Relaxed structures: Pb

Superlattices of Pb and Ag were built with (001) interfaces. Each has n planes of Pb and then n of Ag, and n was varied. Each stands free: its atoms and lattice relaxed, so the two kinds of layer share one in-plane lattice. The two pure crystals are given unstrained, in the same structure.

Pb (Fm-3m), relaxed in LDA (GPAW):
{"group": "Fm-3m", "cell": {"a": 4.876}, "sites": [["Pb", "4a", 0, 0, 0]]}

Pb (Fm-3m), relaxed in SCAN (VASP):
{"group": "Fm-3m", "cell": {"a": 4.98}, "sites": [["Pb", "4a", 0, 0, 0]]}

AgPb (P4/mmm), 1 + 1 superlattice, unstable to distortion according to a learned potential, relaxed in LDA (GPAW):
{"group": "P4/mmm", "cell": {"a": 3.456, "c": 3.68}, "sites": [["Ag", "1a", 0, 0, 0], ["Pb", "1d", 0.5, 0.5, 0.5]]}

AgPb (P4/mmm), 1 + 1 superlattice, unstable to distortion according to a learned potential, relaxed in SCAN (VASP):
{"group": "P4/mmm", "cell": {"a": 3.557, "c": 3.7}, "sites": [["Ag", "1a", 0, 0, 0], ["Pb", "1d", 0.5, 0.5, 0.5]]}

AgPb (P4/mmm), 3 + 3 superlattice, relaxed in PBEsol (VASP):
{"group": "P4/mmm", "cell": {"a": 3.431, "c": 11.718}, "sites": [["Ag", "1c", 0.5, 0.5, 0], ["Ag", "2g", 0, 0, 0.1229], ["Pb", "1b", 0, 0, 0.5], ["Pb", "2h", 0.5, 0.5, 0.2829]]}

Ag (Fm-3m), relaxed in SCAN (VASP):
{"group": "Fm-3m", "cell": {"a": 4.08}, "sites": [["Ag", "4a", 0, 0, 0]]}
